Relaxed structures: Ti3VAl2C2

The amount of Ta in Ti3VAl2C2 was varied, by putting it in place of one Ti atom (site 3 of 3) in cells of 48 and 16 atoms. In each cell the atoms and the lattice relaxed.

Ti3VAl2C2 (P-3m1), relaxed in r2SCAN+SOC:
{"group": "P-3m1", "cell": {"a": 3.007, "c": 27.149}, "sites": [["Al", "2d", "1/3", "2/3", 0.3731], ["Al", "2d", "1/3", "2/3", 0.873], ["C", "1a", 0, 0, 0], ["C", "1b", 0, 0, 0.5], ["C", "2c", 0, 0, 0.2454], ["Ti", "2d", "1/3", "2/3", 0.0429], ["Ti", "2d", "1/3", "2/3", 0.5428], ["Ti", "2d", "1/3", "2/3", 0.711], ["V", "2d", "1/3", "2/3", 0.2057]]}

Ta substituting for Ti (site 3 of 3) in Ti3VAl2C2 (P-3m1), 5.56% Ta, relaxed in r2SCAN:
{"group": "P31m", "cell": {"a": 5.213, "c": 27.143}, "sites": [["Al", "1a", 0, 0, 0.3729], ["Al", "1a", 0, 0, 0.873], ["Al", "2b", "1/3", "2/3", 0.3728], ["Al", "2b", "1/3", "2/3", 0.873], ["Al", "3c", 0, 0.3333, 0.1271], ["Al", "3c", 0, 0.3366, 0.6273], ["C", "3c", 0, 0.666, 0.4994], ["C", "3c", 0, 0.6666, 0.2453], ["C", "3c", 0, 0.6667, 0], ["C", "3c", 0, 0.6668, 0.7547], ["Ta", "1a", 0, 0, 0.5444], ["Ti", "1a", 0, 0, 0.0429], ["Ti", "1a", 0, 0, 0.711], ["Ti", "2b", "1/3", "2/3", 0.0429], ["Ti", "2b", "1/3", "2/3", 0.5432], ["Ti", "2b", "1/3", "2/3", 0.711], ["Ti", "3c", 0, 0.3332, 0.289], ["Ti", "3c", 0, 0.3333, 0.9572], ["Ti", "3c", 0, 0.3347, 0.4567], ["V", "1a", 0, 0, 0.2057], ["V", "2b", "1/3", "2/3", 0.2058], ["V", "3c", 0, 0.3334, 0.7943]]}

Ta substituting for Ti (site 3 of 3) in Ti3VAl2C2 (P-3m1), 5.56% Ta, relaxed in PBEsol:
{"group": "P31m", "cell": {"a": 5.186, "c": 26.997}, "sites": [["Al", "1a", 0, 0, 0.3729], ["Al", "1a", 0, 0, 0.8731], ["Al", "2b", "1/3", "2/3", 0.3728], ["Al", "2b", "1/3", "2/3", 0.8731], ["Al", "3c", 0, 0.3333, 0.127], ["Al", "3c", 0, 0.337, 0.6274], ["C", "3c", 0, 0.6655, 0.4994], ["C", "3c", 0, 0.6666, 0.2454], ["C", "3c", 0, 0.6667, 0], ["C", "3c", 0, 0.6668, 0.7547], ["Ta", "1a", 0, 0, 0.5444], ["Ti", "1a", 0, 0, 0.0428], ["Ti", "1a", 0, 0, 0.7112], ["Ti", "2b", "1/3", "2/3", 0.0428], ["Ti", "2b", "1/3", "2/3", 0.5431], ["Ti", "2b", "1/3", "2/3", 0.7112], ["Ti", "3c", 0, 0.3332, 0.2888], ["Ti", "3c", 0, 0.3333, 0.9573], ["Ti", "3c", 0, 0.3345, 0.4567], ["V", "1a", 0, 0, 0.2059], ["V", "2b", "1/3", "2/3", 0.2059], ["V", "3c", 0, 0.3334, 0.7942]]}

Ta substituting for Ti (site 3 of 3) in Ti3VAl2C2 (P-3m1), 5.56% Ta, relaxed in r2SCAN+SOC:
{"group": "P31m", "cell": {"a": 5.212, "c": 27.144}, "sites": [["Al", "1a", 0, 0, 0.127], ["Al", "1a", 0, 0, 0.6271], ["Al", "2b", "1/3", "2/3", 0.127], ["Al", "2b", "1/3", "2/3", 0.6272], ["Al", "3c", 0, 0.6636, 0.3728], ["Al", "3c", 0, 0.6667, 0.8729], ["C", "3c", 0, 0.3332, 0.2453], ["C", "3c", 0, 0.3333, 0], ["C", "3c", 0, 0.3334, 0.7546], ["C", "3c", 0, 0.334, 0.5006], ["Ta", "1a", 0, 0, 0.4556], ["Ti", "1a", 0, 0, 0.289], ["Ti", "1a", 0, 0, 0.9571], ["Ti", "2b", "1/3", "2/3", 0.2891], ["Ti", "2b", "1/3", "2/3", 0.4568], ["Ti", "2b", "1/3", "2/3", 0.9571], ["Ti", "3c", 0, 0.6652, 0.5433], ["Ti", "3c", 0, 0.6667, 0.0428], ["Ti", "3c", 0, 0.6668, 0.711], ["V", "1a", 0, 0, 0.7942], ["V", "2b", "1/3", "2/3", 0.7942], ["V", "3c", 0, 0.6666, 0.2058]]}

Ta substituting for Ti (site 3 of 3) in Ti3VAl2C2 (P-3m1), 5.56% Ta, relaxed in HSE06:
{"group": "P31m", "cell": {"a": 5.184, "c": 27.064}, "sites": [["Al", "1a", 0, 0, 0.1273], ["Al", "1a", 0, 0, 0.6271], ["Al", "2b", "1/3", "2/3", 0.1272], ["Al", "2b", "1/3", "2/3", 0.6272], ["Al", "3c", 0, 0.6627, 0.3728], ["Al", "3c", 0, 0.6667, 0.8726], ["C", "3c", 0, 0.3331, 0.245], ["C", "3c", 0, 0.3333, 0.9999], ["C", "3c", 0, 0.3334, 0.7549], ["C", "3c", 0, 0.335, 0.5008], ["Ta", "1a", 0, 0, 0.4556], ["Ti", "1a", 0, 0, 0.2887], ["Ti", "1a", 0, 0, 0.9573], ["Ti", "2b", "1/3", "2/3", 0.2888], ["Ti", "2b", "1/3", "2/3", 0.4572], ["Ti", "2b", "1/3", "2/3", 0.9573], ["Ti", "3c", 0, 0.6658, 0.5431], ["Ti", "3c", 0, 0.6667, 0.0426], ["Ti", "3c", 0, 0.6668, 0.7112], ["V", "1a", 0, 0, 0.7945], ["V", "2b", "1/3", "2/3", 0.7945], ["V", "3c", 0, 0.6664, 0.2055]]}

Ta substituting for Ti (site 3 of 3) in Ti3VAl2C2 (P-3m1), 16.7% Ta, relaxed in r2SCAN:
16
Lattice="3.0104 0 0 -1.5052 2.6071 0 0 0 27.2203" pbc="T T T"
C 0 0 -0.003
Ti 0 1.738 1.159
Al 1.505 0.869 3.445
V 0 1.738 5.586
C 0 0 6.652
Ti 1.505 0.869 7.842
Al 0 1.738 10.105
Ta 1.505 0.869 12.376
C 0 0 13.675
Ti 0 1.738 14.823
Al 1.505 0.869 17.101
Ti 0 1.738 19.376
C 0 0 20.56
V 1.505 0.869 21.631
Al 0 1.738 23.77
Ti 1.505 0.869 26.054

Ta substituting for Ti (site 3 of 3) in Ti3VAl2C2 (P-3m1), 16.7% Ta, relaxed in PBEsol:
16
Lattice="2.9961 0 0 -1.498 2.5947 0 0 0 27.0677" pbc="T T T"
Ti 0 1.73 1.149
Al 1.498 0.865 3.42
V 0 1.73 5.555
C 0 0 6.615
Ti 1.498 0.865 7.79
Al 0 1.73 10.042
Ta 1.498 0.865 12.313
C 0 0 13.6
Ti 0 1.73 14.742
Al 1.498 0.865 17.007
Ti 0 1.73 19.275
C 0 0 20.445
V 1.498 0.865 21.507
Al 0 1.73 23.641
Ti 1.498 0.865 25.911
C 0 0 27.064

Ta substituting for Ti (site 3 of 3) in Ti3VAl2C2 (P-3m1), 16.7% Ta, relaxed in r2SCAN+SOC:
16
Lattice="3.0101 0 0 -1.505 2.6068 0 0 0 27.2194" pbc="T T T"
C 0 0 -0.003
Ti 0 1.738 1.159
Al 1.505 0.869 3.446
V 0 1.738 5.586
C 0 0 6.653
Ti 1.505 0.869 7.844
Al 0 1.738 10.105
Ta 1.505 0.869 12.376
C 0 0 13.674
Ti 0 1.738 14.822
Al 1.505 0.869 17.099
Ti 0 1.738 19.374
C 0 0 20.558
V 1.505 0.869 21.63
Al 0 1.738 23.769
Ti 1.505 0.869 26.054

Ta substituting for Ti (site 3 of 3) in Ti3VAl2C2 (P-3m1), 16.7% Ta, relaxed in HSE06:
16
Lattice="2.9935 0 0 -1.4968 2.5925 0 0 0 27.1621" pbc="T T T"
Ti 0 1.728 1.147
Al 1.497 0.864 3.438
V 0 1.728 5.558
C 0 0 6.622
Ti 1.497 0.864 7.81
Al 0 1.728 10.079
Ta 1.497 0.864 12.356
C 0 0 13.662
Ti 0 1.728 14.793
Al 1.497 0.864 17.07
Ti 0 1.728 19.345
C 0 0 20.528
V 1.497 0.864 21.597
Al 0 1.728 23.714
Ti 1.497 0.864 26.003
C 0 0 27.157
